Relaxed structures: TaB

A uniaxial stress strained TaB along [001]. Positive strain is tensile. The atoms and the rest of the lattice relaxed, so that the only stress is the imposed one.

TaB (Cmcm), relaxed in optB88-vdW (CP2K):
{"group": "Cmcm", "cell": {"a": 3.292, "b": 8.715, "c": 3.16}, "sites": [["B", "4c", 0, 0.4401, 0.75], ["Ta", "4c", 0, 0.1456, 0.75]]}

TaB (Cmcm), -0.75% uniaxial strain along [001], relaxed in r2SCAN (our DFT code):
{"group": "Cmcm", "cell": {"a": 3.285, "b": 8.697, "c": 3.132}, "sites": [["B", "4c", 0, 0.4405, 0.75], ["Ta", "4c", 0, 0.1454, 0.75]]}

TaB (Cmcm), -0.75% uniaxial strain along [001], relaxed in PBEsol (our DFT code):
{"group": "Cmcm", "cell": {"a": 3.272, "b": 8.66, "c": 3.122}, "sites": [["B", "4c", 0, 0.4403, 0.75], ["Ta", "4c", 0, 0.1455, 0.75]]}

TaB (Cmcm), -0.75% uniaxial strain along [001], relaxed in HSE06 (our DFT code):
{"group": "Cmcm", "cell": {"a": 3.28, "b": 8.688, "c": 3.128}, "sites": [["B", "4c", 0, 0.4405, 0.75], ["Ta", "4c", 0, 0.1455, 0.75]]}

TaB (Cmcm), -0.75% uniaxial strain along [001], relaxed in optB88-vdW (CP2K):
{"group": "Cmcm", "cell": {"a": 3.3, "b": 8.727, "c": 3.137}, "sites": [["B", "4c", 0, 0.4406, 0.75], ["Ta", "4c", 0, 0.1456, 0.75]]}

TaB (Cmcm), +0.75% uniaxial strain along [001], relaxed in r2SCAN (our DFT code):
{"group": "Cmcm", "cell": {"a": 3.27, "b": 8.676, "c": 3.179}, "sites": [["B", "4c", 0, 0.4397, 0.75], ["Ta", "4c", 0, 0.1454, 0.75]]}

TaB (Cmcm), +0.75% uniaxial strain along [001], relaxed in PBEsol (our DFT code):
{"group": "Cmcm", "cell": {"a": 3.256, "b": 8.64, "c": 3.169}, "sites": [["B", "4c", 0, 0.4396, 0.75], ["Ta", "4c", 0, 0.1455, 0.75]]}

TaB (Cmcm), +0.75% uniaxial strain along [001], relaxed in HSE06 (our DFT code):
{"group": "Cmcm", "cell": {"a": 3.266, "b": 8.665, "c": 3.175}, "sites": [["B", "4c", 0, 0.4397, 0.75], ["Ta", "4c", 0, 0.1454, 0.75]]}

TaB (Cmcm), +0.75% uniaxial strain along [001], relaxed in optB88-vdW (CP2K):
{"group": "Cmcm", "cell": {"a": 3.284, "b": 8.704, "c": 3.184}, "sites": [["B", "4c", 0, 0.4396, 0.75], ["Ta", "4c", 0, 0.1456, 0.75]]}

TaB (Cmcm), +1.5% uniaxial strain along [001], relaxed in r2SCAN (our DFT code):
{"group": "Cmcm", "cell": {"a": 3.263, "b": 8.667, "c": 3.203}, "sites": [["B", "4c", 0, 0.4393, 0.75], ["Ta", "4c", 0, 0.1454, 0.75]]}

TaB (Cmcm), +1.5% uniaxial strain along [001], relaxed in PBEsol (our DFT code):
{"group": "Cmcm", "cell": {"a": 3.249, "b": 8.631, "c": 3.192}, "sites": [["B", "4c", 0, 0.4392, 0.75], ["Ta", "4c", 0, 0.1455, 0.75]]}

TaB (Cmcm), +1.5% uniaxial strain along [001], relaxed in HSE06 (our DFT code):
{"group": "Cmcm", "cell": {"a": 3.259, "b": 8.654, "c": 3.199}, "sites": [["B", "4c", 0, 0.4393, 0.75], ["Ta", "4c", 0, 0.1454, 0.75]]}

TaB (Cmcm), +1.5% uniaxial strain along [001], relaxed in optB88-vdW (CP2K):
{"group": "Cmcm", "cell": {"a": 3.277, "b": 8.693, "c": 3.208}, "sites": [["B", "4c", 0, 0.4392, 0.75], ["Ta", "4c", 0, 0.1456, 0.75]]}

TaB (Cmcm), +1.5% uniaxial strain along [001], other dimensions held, relaxed in r2SCAN (our DFT code):
{"group": "Cmcm", "cell": {"a": 3.277, "b": 8.687, "c": 3.203}, "sites": [["B", "4c", 0, 0.4394, 0.75], ["Ta", "4c", 0, 0.1453, 0.75]]}

TaB (Cmcm), +1.5% uniaxial strain along [001], other dimensions held, relaxed in PBEsol (our DFT code):
{"group": "Cmcm", "cell": {"a": 3.264, "b": 8.65, "c": 3.192}, "sites": [["B", "4c", 0, 0.4393, 0.75], ["Ta", "4c", 0, 0.1454, 0.75]]}

TaB (Cmcm), +1.5% uniaxial strain along [001], other dimensions held, relaxed in HSE06 (our DFT code):
{"group": "Cmcm", "cell": {"a": 3.273, "b": 8.676, "c": 3.199}, "sites": [["B", "4c", 0, 0.4394, 0.75], ["Ta", "4c", 0, 0.1454, 0.75]]}

TaB (Cmcm), +1.5% uniaxial strain along [001], other dimensions held, relaxed in optB88-vdW (CP2K):
{"group": "Cmcm", "cell": {"a": 3.292, "b": 8.715, "c": 3.208}, "sites": [["B", "4c", 0, 0.4393, 0.75], ["Ta", "4c", 0, 0.1455, 0.75]]}
